Relaxed structures: Ag2InSbSe4

In Ag2InSbSe4, every In atom was replaced by Al, Sc, Ga or Bi. Each began in the structure of Ag2InSbSe4, and the atoms and the lattice relaxed within its symmetry.

Ag2AlSbSe4 (Cmme), unstable to distortion according to a learned potential, relaxed in PBEsol (VASP):
{"group": "Cmme", "cell": {"a": 7.821, "b": 11.255, "c": 7.757}, "sites": [["Ag", "4b", 0.25, 0, 0.5], ["Ag", "4g", 0, 0.25, 0.7463], ["Al", "4g", 0, 0.25, 0.2623], ["Sb", "4a", 0.25, 0, 0], ["Se", "4e", 0.25, 0.25, 0], ["Se", "4f", 0.25, 0.25, 0.5], ["Se", "8m", 0, 0.0279, 0.2591]]}

Ag2ScSbSe4 (Cmme), unstable to distortion according to a learned potential, relaxed in PBEsol (VASP):
{"group": "Cmme", "cell": {"a": 7.943, "b": 11.343, "c": 7.809}, "sites": [["Ag", "4b", 0.25, 0, 0.5], ["Ag", "4g", 0, 0.25, 0.7432], ["Sb", "4a", 0.25, 0, 0], ["Sc", "4g", 0, 0.25, 0.2745], ["Se", "4e", 0.25, 0.25, 0], ["Se", "4f", 0.25, 0.25, 0.5], ["Se", "8m", 0, 0.0123, 0.2563]]}

Ag2GaSbSe4 (Cmme), unstable to distortion according to a learned potential, relaxed in PBEsol (VASP):
{"group": "Cmme", "cell": {"a": 7.837, "b": 11.165, "c": 7.793}, "sites": [["Ag", "4b", 0.25, 0, 0.5], ["Ag", "4g", 0, 0.25, 0.7463], ["Ga", "4g", 0, 0.25, 0.2624], ["Sb", "4a", 0.25, 0, 0], ["Se", "4e", 0.25, 0.25, 0], ["Se", "4f", 0.25, 0.25, 0.5], ["Se", "8m", 0, 0.0154, 0.2579]]}

Ag2BiSbSe4 (Cmme), unstable to distortion according to a learned potential, relaxed in PBEsol (VASP):
{"group": "Cmme", "cell": {"a": 8.152, "b": 11.392, "c": 8.069}, "sites": [["Ag", "4b", 0.25, 0, 0.5], ["Ag", "4g", 0, 0.25, 0.7416], ["Bi", "4g", 0, 0.25, 0.2591], ["Sb", "4a", 0.25, 0, 0], ["Se", "4e", 0.25, 0.25, 0], ["Se", "4f", 0.25, 0.25, 0.5], ["Se", "8m", 0, 0.0071, 0.7465]]}

Ag2GaSbSe4 (Cmme), held on the lattice of Ag2InSbSe4, relaxed in r2SCAN (VASP):
{"group": "Cmme", "cell": {"a": 8.064, "b": 11.378, "c": 8.082}, "sites": [["Ag", "4b", 0.25, 0, 0.5], ["Ag", "4g", 0, 0.25, 0.7426], ["Ga", "4g", 0, 0.25, 0.2637], ["Sb", "4a", 0.25, 0, 0], ["Se", "4e", 0.25, 0.25, 0], ["Se", "4f", 0.25, 0.25, 0.5], ["Se", "8m", 0, 0.0258, 0.2517]]}

Ag2GaSbSe4 (Cmme), held on the lattice of Ag2InSbSe4, relaxed in PBEsol (VASP):
{"group": "Cmme", "cell": {"a": 7.973, "b": 11.29, "c": 7.915}, "sites": [["Ag", "4b", 0.25, 0, 0.5], ["Ag", "4g", 0, 0.25, 0.7453], ["Ga", "4g", 0, 0.25, 0.2637], ["Sb", "4a", 0.25, 0, 0], ["Se", "4e", 0.25, 0.25, 0], ["Se", "4f", 0.25, 0.25, 0.5], ["Se", "8m", 0, 0.0176, 0.2565]]}
